Relaxed structures: SrO4

In SrO4, every O atom was replaced by S or Se. Each began in the structure of SrO4, and the atoms and the lattice relaxed within its symmetry.

SrO4 (P2/m), relaxed in r2SCAN (our DFT code) (doubtful):
{"group": "P2/m", "cell": {"a": 3.444, "b": 3.493, "c": 6.227, "beta": 96.61}, "sites": [["O", "2m", 0.126, 0, 0.4371], ["O", "2n", 0.4743, 0.5, 0.8813], ["Sr", "1a", 0, 0, 0]]}

SrO4 (P2/m), relaxed in PBEsol (our DFT code):
{"group": "P2/m", "cell": {"a": 3.412, "b": 3.482, "c": 6.201, "beta": 95.3}, "sites": [["O", "2m", 0.1293, 0, 0.4363], ["O", "2n", 0.479, 0.5, 0.8817], ["Sr", "1a", 0, 0, 0]]}

SrO4 (P2/m), relaxed in LDA (Quantum ESPRESSO):
{"group": "P2/m", "cell": {"a": 3.362, "b": 3.443, "c": 5.903, "beta": 93.7}, "sites": [["O", "2m", 0.1384, 0, 0.4352], ["O", "2n", 0.4842, 0.5, 0.8765], ["Sr", "1a", 0, 0, 0]]}

SrO4 (P2/m), relaxed in r2SCAN+rVV10 (VASP):
{"group": "P2/m", "cell": {"a": 3.445, "b": 3.486, "c": 6.056, "beta": 94.86}, "sites": [["O", "2m", 0.1355, 0, 0.4369], ["O", "2n", 0.4799, 0.5, 0.8773], ["Sr", "1a", 0, 0, 0]]}

SrO4 (P2/m), relaxed in TM (VASP):
{"group": "P2/m", "cell": {"a": 3.453, "b": 3.48, "c": 6.074, "beta": 95.03}, "sites": [["O", "2m", 0.1368, 0, 0.4374], ["O", "2n", 0.4797, 0.5, 0.8763], ["Sr", "1a", 0, 0, 0]]}

SrS4 (P2/m), unstable to distortion according to a learned potential, relaxed in PBEsol (our DFT code):
{"group": "P2/m", "cell": {"a": 3.828, "b": 4.126, "c": 7.611, "beta": 103.68}, "sites": [["S", "2m", 0.2132, 0, 0.4363], ["S", "2n", 0.4327, 0.5, 0.857], ["Sr", "1a", 0, 0, 0]]}

SrS4 (P2/m), unstable to distortion according to a learned potential, relaxed in r2SCAN+rVV10 (VASP):
{"group": "P2/m", "cell": {"a": 3.949, "b": 4.089, "c": 7.642, "beta": 99.92}, "sites": [["S", "2m", 0.1894, 0, 0.433], ["S", "2n", 0.4535, 0.5, 0.8596], ["Sr", "1a", 0, 0, 0]]}

SrS4 (P2/m), unstable to distortion according to a learned potential, relaxed in TM (VASP):
{"group": "P2/m", "cell": {"a": 3.944, "b": 4.066, "c": 7.607, "beta": 100.67}, "sites": [["S", "2m", 0.1912, 0, 0.4332], ["S", "2n", 0.4492, 0.5, 0.8579], ["Sr", "1a", 0, 0, 0]]}

SrS4 (P2/m), unstable to distortion according to a learned potential, relaxed in HSE06 (our DFT code) (doubtful: it relaxed to a cell whose proportions differ from the given one's by over 8%):
{"group": "P2/m", "cell": {"a": 3.811, "b": 4.144, "c": 8.515, "beta": 99.5}, "sites": [["S", "2m", 0.1906, 0, 0.4357], ["S", "2n", 0.4536, 0.5, 0.8735], ["Sr", "1a", 0, 0, 0]]}

SrSe4 (Cmmm), unstable to distortion according to a learned potential, relaxed in PBEsol (our DFT code):
{"group": "Cmmm", "cell": {"a": 4.216, "b": 15.667, "c": 4.08}, "sites": [["Se", "4i", 0, 0.2134, 0], ["Se", "4j", 0, 0.4233, 0.5], ["Sr", "2a", 0, 0, 0]]}

SrSe4 (Cmmm), unstable to distortion according to a learned potential, relaxed in LDA (Quantum ESPRESSO):
{"group": "Cmmm", "cell": {"a": 4.204, "b": 15.287, "c": 3.969}, "sites": [["Se", "4i", 0, 0.2125, 0], ["Se", "4j", 0, 0.4217, 0.5], ["Sr", "2a", 0, 0, 0]]}

SrSe4 (Cmmm), unstable to distortion according to a learned potential, relaxed in r2SCAN+rVV10 (VASP):
{"group": "Cmmm", "cell": {"a": 4.23, "b": 16.039, "c": 4.154}, "sites": [["Se", "4i", 0, 0.2149, 0], ["Se", "4j", 0, 0.4252, 0.5], ["Sr", "2a", 0, 0, 0]]}

SrSe4 (Cmmm), unstable to distortion according to a learned potential, relaxed in TM (VASP):
{"group": "Cmmm", "cell": {"a": 4.24, "b": 15.866, "c": 4.1}, "sites": [["Se", "4i", 0, 0.2145, 0], ["Se", "4j", 0, 0.4242, 0.5], ["Sr", "2a", 0, 0, 0]]}

SrSe4 (Cmmm), unstable to distortion according to a learned potential, relaxed in HSE06 (our DFT code) (doubtful: it relaxed to a cell whose proportions differ from the given one's by over 8%):
{"group": "Cmmm", "cell": {"a": 4.093, "b": 17.664, "c": 4.2}, "sites": [["Se", "4i", 0, 0.2154, 0], ["Se", "4j", 0, 0.4319, 0.5], ["Sr", "2a", 0, 0, 0]]}
